Crystal record: TaNbTe4Se4 (P2)

TaNbTe4Se4 was modelled from TaNbTe8 (P4; itself made from NbTe4 by substitution) by replacing 50% of the Te by Se in an ordered pattern.

Quantum ESPRESSO relaxed the cell in PBEsol, with GBRV 1.5 ultrasoft PBEsol pseudopotentials, cutoffs of 50 Ry for the orbitals and 400 Ry for the density, and Gaussian smearing of 0.1 eV. A copy was also relaxed with r2SCAN (our DFT code).

Computing times, on virtual CPUs of a shared Intel Xeon (Granite Rapids) server
Method | k-points | One run
PBEsol (Quantum ESPRESSO) | 5×5×5 | not given
r2SCAN (our DFT code) | 5×5×5 | 2.4 min on 2 CPUs
HSE06 (our DFT code) | 3×3×3 | 9.6 min on 2 CPUs
One run is the wall time to compute the 10-atom cell from scratch, at fixed geometry with those k-points, plus any analysis of its bands, orbitals and charges, which differs between methods.

The density of states is a broadened average over interpolated bands, and can be 20% or more from the value at the Fermi level itself.

{"space_group": "P2 (No. 3)", "abc_angstrom": [6.204, 6.229, 6.568], "angles": [90, 90.03, 90], "sites": [["Nb", "1b", 0, 0.9955, 0.5], ["Se", "2e", 0.306, 0.1364, 0.249], ["Se", "2e", 0.1202, 0.6793, 0.2495], ["Te", "2e", 0.6479, 0.8547, 0.2502], ["Te", "2e", 0.1612, 0.3344, 0.7503], ["Ta", "1a", 0, 0.9946, 0]]}

Property | PBEsol | r2SCAN
Formation energy (eV/atom) | −0.430 | −0.454
Volume per atom (Å³) | 25.38 | 26.59
Density of states within 0.4 eV of E_F (states/eV per atom) | 0.31 | 0.28

It has no band gap in PBEsol, and the states at the Fermi level are mainly Te p, Se p and Nb d. The machine-learned potential SevenNet-0 has no result, as it relaxes the crystal to another structure.

Its PBEsol energy of mixing from TaNbTe8 and TaNbSe8 in the P422 structure is −4 meV/atom.